Relaxed structures: Ga7AlP8

One point defect at a time was put into Ga7AlP8: P vacancy (site 4 of 6); Ga vacancy (site 1 of 5). The perfect cell has 32 atoms. Its lattice was held, and the atoms relaxed.

Ga7AlP8 (Pm), relaxed in r2SCAN:
{"group": "Pm", "cell": {"a": 6.339, "b": 7.695, "c": 6.658, "beta": 90.0}, "sites": [["Al", "1b", 0.5006, 0.5, 0.1666], ["Ga", "1a", 0.4999, 0, 0.1669], ["Ga", "1a", 0.9998, 0, 0.8334], ["Ga", "1b", 0.9998, 0.5, 0.833], ["Ga", "2c", 0.5, 0.2496, 0.6666], ["Ga", "2c", 0.9997, 0.2497, 0.3335], ["P", "1a", 0.126, 0, 0.1668], ["P", "1a", 0.626, 0, 0.8337], ["P", "1b", 0.1261, 0.5, 0.1668], ["P", "1b", 0.6261, 0.5, 0.8325], ["P", "2c", 0.126, 0.2499, 0.6668], ["P", "2c", 0.6261, 0.2496, 0.3334]]}

Ga7AlP8 (Pm), relaxed in PBEsol:
{"group": "Pm", "cell": {"a": 6.321, "b": 7.679, "c": 6.642, "beta": 90.0}, "sites": [["Al", "1b", 0.5007, 0.5, 0.1666], ["Ga", "1a", 0.4999, 0, 0.1669], ["Ga", "1a", 0.9999, 0, 0.8334], ["Ga", "1b", 0, 0.5, 0.8329], ["Ga", "2c", 0.5, 0.2495, 0.6666], ["Ga", "2c", 0.9998, 0.2497, 0.3335], ["P", "1a", 0.126, 0, 0.1668], ["P", "1a", 0.6259, 0, 0.8338], ["P", "1b", 0.1256, 0.5, 0.1668], ["P", "1b", 0.6262, 0.5, 0.832], ["P", "2c", 0.126, 0.2499, 0.6668], ["P", "2c", 0.6261, 0.2493, 0.3335]]}

A neutral P vacancy (site 4 of 6) in Ga7AlP8 (Pm), 32-atom cell, spin-polarized, relaxed in r2SCAN:
31
Lattice="-6.3393 0 -6.658 6.3393 0 -6.658 6.3393 -7.695 0" pbc="T T T"
P 2.366 -3.794 -12.301
Ga -0.01 -0.004 -12.217
Ga 3.156 -5.741 -11.161
P 5.529 -5.771 -11.114
Ga 3.2 -1.928 -11.099
P 2.334 -5.761 -8.916
Ga 6.331 -5.787 -8.892
P 8.703 -5.744 -8.893
Ga 0.04 -1.95 -8.896
P 2.393 -1.915 -8.876
Ga 3.224 -7.665 -7.828
P -0.881 -3.822 -7.793
P -0.767 -0.032 -7.773
Ga 9.539 -7.693 -7.729
P 5.511 -3.902 -7.741
Al 3.154 -3.842 -7.721
Ga -0.03 -3.831 -5.562
P -3.969 -0.037 -5.612
Ga 6.334 -3.862 -5.538
P 2.349 -3.797 -5.479
Ga 0.007 -0.027 -5.521
P 2.379 -0.044 -5.481
Ga 3.151 -5.78 -4.479
P 5.526 -5.788 -4.443
P -0.76 -1.938 -4.377
P 5.55 -1.929 -4.435
Ga 3.179 -1.918 -4.177
Ga 6.285 -5.78 -2.213
Ga 0.182 -2.031 -2.151
Al 3.04 -3.645 -1.293
P -0.762 -0.053 -1.124

A neutral P vacancy (site 4 of 6) in Ga7AlP8 (Pm), 32-atom cell, spin-polarized, relaxed in PBEsol:
31
Lattice="-6.321 0 -6.6419 6.3211 0 -6.6419 6.321 -7.679 0" pbc="T T T"
P 2.366 -3.781 -12.275
Ga -0.011 -0.008 -12.182
P 5.514 -5.76 -11.087
Ga 3.147 -5.728 -11.144
Ga 3.212 -1.931 -11.06
Ga 6.316 -5.788 -8.868
P 2.315 -5.736 -8.905
P 8.683 -5.727 -8.866
Ga 0.029 -1.959 -8.87
P 2.382 -1.906 -8.854
Ga 3.2 -7.617 -7.789
P -0.935 -3.808 -7.778
P -0.777 -0.042 -7.751
P 5.513 -3.896 -7.719
Al 3.155 -3.83 -7.711
Ga 3.212 0.001 -7.719
Ga -0.046 -3.822 -5.564
P -3.954 -0.042 -5.58
Ga 6.321 -3.858 -5.512
P 2.333 -3.794 -5.48
Ga 0.007 -0.034 -5.507
P 2.378 -0.045 -5.48
Ga 3.138 -5.764 -4.466
P 5.509 -5.781 -4.43
P 5.523 -1.929 -4.42
P -0.722 -1.941 -4.335
Ga 3.151 -1.922 -4.19
Ga 6.249 -5.76 -2.198
Ga 0.287 -2.056 -2.126
Al 2.942 -3.569 -1.331
P -0.727 -0.079 -1.129

A neutral Ga vacancy (site 1 of 5) in Ga7AlP8 (Pm), 32-atom cell, spin-polarized, relaxed in r2SCAN:
31
Lattice="-6.3393 0 -6.658 6.3393 0 -6.658 6.3393 -7.695 0" pbc="T T T"
P 2.359 -3.846 -12.215
Ga -0.026 -0.001 -12.211
Ga 3.168 -5.791 -11.093
P 5.541 -5.765 -11.096
Ga 3.167 -1.923 -11.099
P 2.372 -5.756 -8.864
Ga 6.341 -5.78 -8.875
P 8.709 -5.79 -8.87
Ga -0.025 -1.923 -8.879
P 2.358 -1.92 -8.884
P -0.798 -3.848 -7.755
P 5.542 -3.845 -7.781
Ga -3.175 -0.013 -7.802
P -0.802 -0.001 -7.758
Al 3.164 -3.824 -7.73
Ga 3.168 -0.02 -7.741
Ga 6.316 -3.85 -5.552
P -3.982 -0.005 -5.563
Ga 0.039 -3.843 -5.536
P 2.39 -3.806 -5.501
Ga 0.031 -0.009 -5.541
P 2.385 -0.032 -5.522
Ga 3.166 -5.755 -4.441
P 5.54 -5.781 -4.439
P -0.807 -1.925 -4.441
P 5.537 -1.926 -4.441
P 2.383 -1.919 -2.276
Ga 6.342 -5.766 -2.217
Ga 0.032 -1.921 -2.232
Al 3.164 -3.836 -1.142
P -0.799 -0.003 -1.122

A neutral Ga vacancy (site 1 of 5) in Ga7AlP8 (Pm), 32-atom cell, spin-polarized, relaxed in PBEsol (doubtful):
31
Lattice="-6.321 0 -6.6419 6.3211 0 -6.6419 6.321 -7.679 0" pbc="T T T"
P 2.346 -3.832 -12.201
Ga -0.032 -0.069 -12.148
Ga 3.153 -5.793 -11.083
P 5.534 -5.761 -11.082
Ga 3.165 -1.919 -11.068
Ga 6.317 -5.771 -8.852
Ga -0.035 -1.917 -8.943
P 2.348 -1.915 -8.853
P 8.689 -5.788 -8.839
P 2.37 -5.739 -8.833
P 5.532 -3.831 -7.751
Ga -3.176 -0.052 -7.815
P -0.787 -3.822 -7.741
Al 3.146 -3.807 -7.654
P -0.792 -0.017 -7.742
Ga 3.151 -0.03 -7.667
P -3.976 -0.013 -5.567
Ga 0.081 -3.836 -5.527
Ga 6.291 -3.774 -5.504
Ga 0.076 -0.009 -5.529
P 2.432 -3.687 -5.382
P 2.433 -0.15 -5.405
P 5.534 -5.761 -4.44
Ga 3.152 -5.731 -4.448
P -0.8 -1.921 -4.43
P 5.3 -1.92 -4.444
P 2.409 -1.906 -2.449
Ga 6.318 -5.751 -2.21
Ga 0.061 -1.916 -2.221
Al 3.143 -3.785 -1.178
P -0.793 -0.009 -1.109
